Relaxed structures from a DFT study of La on As's site in As2Se3 (C2/m)

They can include metastable forms and reference structures, such as a clean host or a free molecule. Learned potentials proposed many of the starting structures, and made any amorphous part.

A periodic cell (As19LaSe30), relaxed in r2SCAN+rVV10:
50
Lattice="-0.8078 0 9.4708 6.8407 -9.333 0.0162 6.8407 9.333 0.0162" pbc="T T T"
Se 5.123 -5.506 0.304
Se 12.024 0.004 0.281
Se 5.121 5.514 0.305
Se 4.931 -1.813 0.447
Se 4.931 1.82 0.446
As 9.675 0.003 0.996
As 9.573 -3.791 1.155
As 9.576 3.798 1.158
As 2.552 1.816 1.549
As 2.551 -1.807 1.552
Se 7.101 -3.564 2.64
Se 7.103 3.57 2.641
Se 6.927 -7.237 2.726
Se 7.081 0.002 2.675
Se 6.927 7.243 2.73
Se 3.371 -3.774 3.181
Se 3.2 0.003 3.225
Se 3.37 3.782 3.181
Se 10.32 -1.9 3.348
Se 10.319 1.901 3.347
As 7.937 -5.477 4.037
As 7.938 5.482 4.04
As 7.959 -1.803 4.073
As 7.959 1.807 4.073
As 11.11 0.003 4.643
La 0.674 0.006 4.883
As 4.815 -1.819 5.41
As 4.816 1.824 5.411
As 5.058 -5.506 5.464
As 5.057 5.512 5.466
Se 9.627 -3.736 6.34
Se 2.541 -1.957 6.26
Se 9.473 0.003 6.336
Se 2.543 1.963 6.26
Se 9.628 3.741 6.338
Se 5.995 -7.285 6.771
Se 5.85 -3.551 6.827
Se 5.755 0.002 6.762
Se 5.851 3.555 6.828
Se 5.996 7.291 6.768
As 10.468 -1.918 8.051
As 10.469 1.922 8.052
As 3.394 -3.712 8.211
As 3.395 3.716 8.212
As 3.274 0.002 8.441
Se 8.029 -1.816 9.004
Se 8.028 1.82 9.006
Se 7.864 -5.485 9.151
Se 7.864 5.487 9.153
Se 0.918 0.003 9.287

A periodic cell (As19LaSe30, charge -2), relaxed in r2SCAN+rVV10:
50
Lattice="-0.8078 0 9.4708 6.8407 -9.333 0.0162 6.8407 9.333 0.0162" pbc="T T T"
Se 5.178 -5.499 0.222
Se 5.174 5.53 0.224
Se 12.064 0.021 0.269
Se 4.961 -1.785 0.397
Se 4.958 1.814 0.406
As 9.655 0.011 1.066
As 9.538 -3.815 1.249
As 9.543 3.847 1.251
As 2.579 -1.811 1.547
As 2.579 1.839 1.532
Se 6.927 -7.202 2.742
Se 7.114 -3.565 2.736
Se 7.121 3.599 2.74
Se 6.932 7.229 2.746
Se 7.097 0.013 2.785
Se 3.426 -3.755 3.159
Se 3.192 0.016 3.243
Se 3.422 3.791 3.158
Se 10.358 -1.905 3.367
Se 10.353 1.926 3.366
As 7.937 -5.51 4.116
As 7.934 5.539 4.129
As 7.954 -1.804 4.184
As 7.963 1.831 4.183
As 11.08 0.009 4.67
La 0.648 0.018 4.897
As 4.768 -1.81 5.313
As 4.77 1.841 5.317
As 5.089 -5.513 5.381
As 5.111 5.54 5.377
Se 2.5 -1.948 6.229
Se 2.503 1.984 6.223
Se 9.419 0.012 6.333
Se 9.617 -3.731 6.37
Se 9.613 3.759 6.36
Se 6.038 -7.242 6.738
Se 5.834 -3.526 6.726
Se 5.706 0.015 6.693
Se 5.841 3.555 6.731
Se 6.041 7.271 6.738
As 10.474 -1.934 8.09
As 10.482 1.952 8.102
As 3.408 -3.76 8.151
As 3.41 3.793 8.151
As 3.283 0.013 8.414
Se 8.009 -1.791 9.097
Se 8.011 1.819 9.104
Se 7.834 -5.455 9.228
Se 7.835 5.482 9.229
Se 0.9 0.015 9.316

A periodic cell (As19LaSe30), relaxed in r2SCAN+rVV10:
50
Lattice="-0.8078 0 9.4708 6.8407 -9.333 0.0162 6.8407 9.333 0.0162" pbc="T T T"
Se 4.982 -5.681 0.314
Se 4.98 5.681 0.314
Se 11.842 -0.001 0.354
Se 5.122 -2.119 0.608
Se 5.122 2.121 0.606
As 9.46 -3.704 1.326
As 9.503 0 1.283
As 9.461 3.703 1.323
As 2.724 -1.862 1.352
As 2.721 1.866 1.352
Se 7.013 0 2.602
Se 7.011 -3.799 2.711
Se 7.013 3.8 2.708
Se 7.068 -7.453 2.839
Se 7.068 7.451 2.84
Se 10.206 -1.855 3.175
Se 3.467 0 3.225
Se 10.207 1.851 3.174
Se 3.427 -3.826 3.27
Se 3.424 3.823 3.262
As 7.965 -1.857 3.993
As 7.965 1.856 3.99
As 1.214 -0.001 4.134
As 8.047 -5.595 4.187
As 8.047 5.594 4.187
As 4.738 -1.988 5.187
As 4.747 1.984 5.195
As 4.809 -5.628 5.411
As 4.812 5.628 5.415
As 11.718 -0.001 5.464
Se 2.567 -1.902 6.223
Se 6.005 -0.001 6.237
Se 9.451 0 6.241
Se 2.571 1.902 6.223
Se 9.439 -3.707 6.365
Se 9.439 3.707 6.369
Se 5.812 -3.741 6.666
Se 5.812 3.741 6.676
Se 5.799 -7.486 6.823
Se 5.8 7.484 6.824
As 3.372 -3.823 8.24
As 10.161 -1.83 8.176
La 3.786 -0.002 8.158
As 10.165 1.827 8.175
As 3.371 3.822 8.241
Se 7.882 -5.625 9.168
Se 7.806 -1.849 9.152
Se 7.808 1.847 9.154
Se 7.884 5.622 9.166
Se 1.09 -0.003 9.315

A periodic cell (As19LaSe30, charge +2), relaxed in r2SCAN+rVV10:
50
Lattice="-0.8078 0 9.4708 6.8407 -9.333 0.0162 6.8407 9.333 0.0162" pbc="T T T"
Se 12.102 0 0.1
Se 5.05 -5.718 0.257
Se 0.763 -0.007 0.285
Se 5.047 5.717 0.257
Se 5.179 -2.042 0.418
Se 5.185 2.045 0.42
As 9.493 -3.625 1.21
As 9.494 3.626 1.21
As 9.441 0.001 1.288
As 2.67 -2.07 1.473
As 2.673 2.068 1.474
Se 7.232 -0.001 2.457
Se 7.084 -3.729 2.685
Se 7.084 3.728 2.684
Se 7.249 -7.433 2.79
Se 7.247 7.426 2.794
Se 10.273 -1.867 3.113
Se 10.272 1.864 3.118
Se 3.455 -3.729 3.171
Se 3.454 3.727 3.172
Se 3.577 -0.001 3.321
As 8.066 -1.906 4.013
As 8.061 1.902 4.011
As 8.086 -5.507 4.203
As 1.369 -0.002 4.219
As 8.088 5.502 4.205
As 11.715 0 5.332
As 4.916 -5.553 5.392
As 4.766 -1.807 5.424
As 4.768 1.809 5.423
As 4.915 5.554 5.391
Se 9.475 -3.695 6.182
Se 2.495 -1.976 6.211
Se 9.496 0 6.189
Se 2.496 1.976 6.206
Se 9.478 3.694 6.185
Se 5.828 -7.464 6.742
Se 5.826 7.462 6.743
Se 5.824 -3.713 6.785
Se 5.822 3.713 6.784
Se 5.527 0.001 6.935
As 10.241 -1.897 7.983
As 10.244 1.899 7.986
As 3.508 -3.743 8.32
As 3.508 3.742 8.325
La 2.731 0.004 8.421
Se 7.833 -1.874 9.077
Se 7.834 1.875 9.077
Se 7.884 -5.654 9.23
Se 7.884 5.648 9.23

A periodic cell (As19LaSe30, charge -2), relaxed in r2SCAN+rVV10:
50
Lattice="-0.8078 0 9.4708 6.8407 -9.333 0.0162 6.8407 9.333 0.0162" pbc="T T T"
Se 4.881 -5.76 0.301
Se 11.692 -0.045 0.304
Se 4.791 5.704 0.325
Se 5.124 -2.245 0.501
Se 5.135 2.154 0.522
As 2.739 -1.863 1.244
As 9.284 -0.019 1.306
As 2.791 1.742 1.281
As 9.286 -3.786 1.362
As 9.42 3.78 1.435
Se 7.011 0.036 2.701
Se 7.127 -7.538 2.802
Se 6.899 -3.878 2.769
Se 7.141 7.48 2.817
Se 7.069 3.792 2.892
Se 10.327 1.826 3.031
Se 10.043 -1.896 3.075
Se 3.34 3.874 3.082
Se 3.454 -3.826 3.169
Se 3.584 -0.015 3.155
As 7.807 -1.877 4.036
As 8.022 -5.648 4.15
As 1.359 -0.034 4.094
As 8.215 1.853 4.159
As 8.128 5.634 4.212
As 4.868 2.32 5.224
As 4.815 -5.793 5.424
As 11.677 -0.06 5.389
As 4.713 5.773 5.425
As 5.289 -2.075 5.857
Se 2.872 -1.956 6.128
Se 9.378 -0.029 6.062
Se 6.246 0.659 6.153
Se 2.69 1.895 6.232
Se 9.366 3.649 6.221
Se 9.298 -3.724 6.29
Se 5.774 4.033 6.738
Se 5.739 -7.632 6.78
Se 5.711 7.52 6.839
Se 5.797 -4.192 6.967
La 4.175 -0.078 8.002
As 3.334 -3.861 8.219
As 9.945 -1.852 8.227
As 9.963 1.778 8.232
As 3.242 3.775 8.211
Se 7.801 -5.762 9.133
Se 7.605 -1.803 9.09
Se 1.292 -0.044 9.106
Se 7.665 1.866 9.155
Se 7.821 5.644 9.173

A periodic cell (As19LaSe30, charge -1, atomic moments summing to 0.6 μB), relaxed in r2SCAN+rVV10:
50
Lattice="-0.8078 0 9.4708 6.8407 -9.333 0.0162 6.8407 9.333 0.0162" pbc="T T T"
Se 4.93 -5.729 0.306
Se 11.735 -0.029 0.323
Se 4.87 5.697 0.32
Se 5.122 -2.183 0.546
Se 5.121 2.147 0.579
As 9.364 -3.781 1.349
As 2.73 -1.839 1.276
As 9.354 -0.007 1.267
As 2.755 1.789 1.314
As 9.447 3.767 1.393
Se 6.995 0.019 2.649
Se 6.945 -3.851 2.734
Se 7.079 -7.512 2.806
Se 7.042 3.817 2.775
Se 7.1 7.469 2.815
Se 10.118 -1.885 3.125
Se 10.242 1.844 3.09
Se 3.353 3.831 3.141
Se 3.439 -3.818 3.185
Se 3.503 -0.007 3.175
As 7.903 -1.868 3.998
As 8.058 1.866 4.036
As 1.267 -0.016 4.098
As 8.014 -5.631 4.152
As 8.092 5.626 4.183
As 4.899 2.14 5.269
As 11.694 -0.046 5.438
As 4.796 5.701 5.436
As 4.823 -5.746 5.463
As 5.013 -2.147 5.471
Se 9.408 -0.011 6.135
Se 2.742 -1.94 6.201
Se 6.177 0.334 6.221
Se 2.679 1.897 6.22
Se 9.384 -3.727 6.307
Se 9.403 3.677 6.296
Se 5.821 3.903 6.746
Se 5.765 -7.589 6.829
Se 5.757 7.495 6.844
Se 5.832 -3.988 6.851
La 4.013 -0.022 8.086
As 3.337 -3.855 8.236
As 10.025 -1.845 8.201
As 10.036 1.796 8.201
As 3.295 3.811 8.209
Se 7.832 -5.684 9.127
Se 7.684 -1.83 9.107
Se 7.716 1.845 9.147
Se 1.188 -0.022 9.173
Se 7.848 5.634 9.154

A periodic cell (As39LaSe60), relaxed in r2SCAN+rVV10:
100
Lattice="-13.6814 0 -0.0324 -6.0329 9.333 -9.487 -6.0329 -9.333 -9.487" pbc="T T T"
Se -13.8 -0.004 -18.649
As -16.162 0 -17.819
Se -11.944 -2.077 -16.235
Se -18.661 0.001 -16.248
Se -11.937 2.076 -16.237
Se -22.461 -0.005 -15.78
Se -15.398 -1.89 -15.676
Se -15.396 1.887 -15.68
As -10.936 -3.83 -14.919
As -17.736 -1.855 -14.863
As -17.737 1.861 -14.866
As -10.927 3.828 -14.917
As -14.612 -0.002 -14.244
La -11.384 -0.003 -14.078
As -20.926 -1.854 -13.672
As -20.931 1.849 -13.675
As -13.933 3.82 -13.552
As -13.93 -3.822 -13.546
Se -16.215 -3.754 -12.659
Se -9.475 -1.905 -12.671
Se -16.398 0.002 -12.714
Se -9.478 1.9 -12.672
Se -16.218 3.755 -12.66
Se -9.44 -5.614 -12.617
Se -9.445 5.613 -12.623
Se -19.932 -3.679 -12.276
Se -19.933 0 -12.305
Se -19.94 3.676 -12.281
Se -13.042 -5.716 -12.164
Se -12.967 -2.035 -12.227
Se -12.971 2.034 -12.231
Se -13.047 5.714 -12.17
As -8.589 -7.469 -10.86
As -15.382 -1.901 -10.864
As -15.379 1.895 -10.864
As -8.591 7.465 -10.864
As -15.58 -5.64 -10.789
As -8.595 -3.785 -10.794
As -8.681 -0.002 -10.763
As -8.591 3.78 -10.795
As -15.587 5.632 -10.794
Se -10.966 -7.499 -9.858
Se -17.769 -1.822 -9.864
Se -17.773 1.815 -9.868
Se -17.894 5.518 -9.853
Se -10.971 7.496 -9.859
Se -17.889 -5.518 -9.843
Se -11.017 -3.795 -9.806
Se -11.031 0.002 -9.85
Se -11.02 3.799 -9.805
Se -7.764 -5.548 -9.2
Se -14.634 -3.762 -9.204
Se -7.812 -1.83 -9.156
Se -14.542 0.004 -9.213
Se -7.809 1.835 -9.161
Se -14.639 3.766 -9.209
Se -7.761 5.549 -9.208
Se -14.744 -7.499 -9.086
Se -14.749 7.492 -9.081
As -10.149 -5.514 -8.272
As -16.996 -3.75 -8.271
As -16.882 0.002 -8.293
As -17.002 3.752 -8.276
As -10.154 5.522 -8.28
As -10.142 -1.846 -8.167
As -10.142 1.859 -8.166
As -17.108 -7.542 -7.996
As -17.101 7.536 -7.996
Se -12.569 -5.618 -6.774
Se -5.764 -3.601 -6.812
Se -5.716 0 -6.78
Se -5.769 3.602 -6.818
Se -12.568 5.623 -6.775
Se -12.598 -1.877 -6.715
Se -12.595 1.889 -6.722
Se -9.348 -3.708 -6.37
Se -9.38 0.003 -6.371
Se -9.348 3.711 -6.369
Se -16.275 -5.597 -6.323
Se -16.158 1.878 -6.257
Se -16.284 5.595 -6.327
Se -16.153 -1.871 -6.249
As -4.752 -1.831 -5.392
As -11.589 0.003 -5.354
As -4.755 1.832 -5.398
As -11.542 3.721 -5.352
As -11.539 -3.711 -5.347
As -14.919 -0.001 -4.272
As -14.909 -3.72 -4.21
As -14.898 3.717 -4.198
As -8.024 -1.826 -4.059
As -8.019 1.826 -4.052
Se -10.307 -1.871 -3.231
Se -10.3 1.875 -3.218
Se -3.4 0.003 -3.144
Se -13.869 -1.884 -2.852
Se -13.862 1.884 -2.849
Se -7.051 -0.004 -2.669
As -9.571 0.001 -1.126
Se -11.916 0.004 -0.249

A periodic cell (As19LaSe30), relaxed in HSE06:
50
Lattice="-0.8078 0 9.4708 6.8407 -9.333 0.0162 6.8407 9.333 0.0162" pbc="T T T"
Se 5.124 -5.485 0.27
Se 12.043 0.005 0.25
Se 5.124 5.493 0.271
Se 4.867 -1.812 0.459
Se 4.869 1.818 0.459
As 9.733 0.003 0.986
As 9.616 -3.771 1.142
As 9.617 3.778 1.145
As 2.541 -1.798 1.58
As 2.542 1.805 1.578
Se 7.127 -3.551 2.641
Se 7.13 3.558 2.643
Se 7.107 0.002 2.687
Se 6.914 -7.204 2.755
Se 6.913 7.211 2.759
Se 3.355 -3.752 3.178
Se 3.19 0.004 3.212
Se 3.355 3.758 3.177
Se 10.322 -1.896 3.382
Se 10.321 1.898 3.381
As 7.938 -5.452 4.031
As 7.939 5.458 4.035
As 7.971 -1.798 4.067
As 7.972 1.802 4.068
As 11.11 0.002 4.657
La 0.672 0.005 4.869
As 4.775 -1.808 5.422
As 4.776 1.814 5.423
As 5.053 -5.472 5.452
As 5.055 5.477 5.453
Se 9.645 -3.738 6.349
Se 2.516 -1.953 6.26
Se 2.518 1.96 6.262
Se 9.644 3.743 6.346
Se 9.497 0.003 6.354
Se 6.003 -7.248 6.737
Se 6.004 7.254 6.736
Se 5.826 -3.532 6.804
Se 5.716 0.002 6.761
Se 5.828 3.537 6.806
As 10.486 -1.924 8.023
As 10.486 1.927 8.023
As 3.369 -3.709 8.215
As 3.371 3.713 8.217
As 3.215 0.002 8.47
Se 8.09 -1.81 9.008
Se 8.089 1.814 9.011
Se 7.891 -5.448 9.16
Se 7.89 5.452 9.162
Se 0.908 0.002 9.307

A periodic cell (As19LaSe30), relaxed in DD-RSH-CAM:
50
Lattice="-0.8078 0 9.4708 6.8407 -9.333 0.0162 6.8407 9.333 0.0162" pbc="T T T"
Se 5.124 -5.499 0.272
Se 12.029 0.004 0.251
Se 5.123 5.506 0.273
Se 4.893 -1.813 0.452
Se 4.894 1.819 0.453
As 9.698 0.003 1.011
As 9.6 -3.785 1.153
As 9.602 3.792 1.155
As 2.551 -1.798 1.576
As 2.553 1.805 1.573
Se 7.131 -3.56 2.646
Se 7.134 3.568 2.647
Se 6.921 -7.218 2.735
Se 7.111 0.002 2.684
Se 6.92 7.223 2.739
Se 3.365 -3.755 3.184
Se 3.214 0.004 3.226
Se 3.365 3.762 3.182
Se 10.33 -1.902 3.369
Se 10.329 1.904 3.368
As 7.945 -5.469 4.034
As 7.945 5.475 4.039
As 7.976 -1.8 4.079
As 7.975 1.804 4.079
As 11.111 0.001 4.671
La 0.68 0.005 4.856
As 4.777 -1.819 5.41
As 4.778 1.826 5.412
As 5.046 -5.491 5.451
As 5.046 5.496 5.452
Se 9.629 -3.741 6.341
Se 2.518 -1.953 6.264
Se 9.473 0.003 6.339
Se 2.519 1.96 6.265
Se 9.628 3.746 6.338
Se 5.999 -7.271 6.747
Se 6 7.276 6.746
Se 5.82 -3.547 6.812
Se 5.72 0.002 6.753
Se 5.822 3.553 6.814
As 10.468 -1.921 8.029
As 10.467 1.925 8.029
As 3.381 -3.707 8.209
As 3.383 3.711 8.21
As 3.242 0.002 8.45
Se 8.066 -1.817 9.013
Se 8.065 1.82 9.016
Se 7.887 -5.475 9.163
Se 7.886 5.479 9.163
Se 0.919 0.002 9.314
